Relaxed structures: Cd2SSe

Superlattices of Cd2SSe and Hg2SSe were built with (110) interfaces. Each has n planes of Cd and then n of Hg, and n was varied. Indices refer to the conventional cell of the ordered crystal (P-4m2). On the cubic axes of the simpler crystal in which S and Se aren't told apart, (110) is of the type {100}. Each stands free: its atoms and lattice relaxed, so the two kinds of layer share one in-plane lattice. The two pure crystals are given unstrained, in the same structure.

Hg2SSe (P-4m2), relaxed in PBE (VASP):
{"group": "P-4m2", "cell": {"a": 4.337, "c": 6.142}, "sites": [["Hg", "2g", 0, 0.5, 0.2619], ["S", "1d", 0, 0, 0.5], ["Se", "1b", 0.5, 0.5, 0]]}
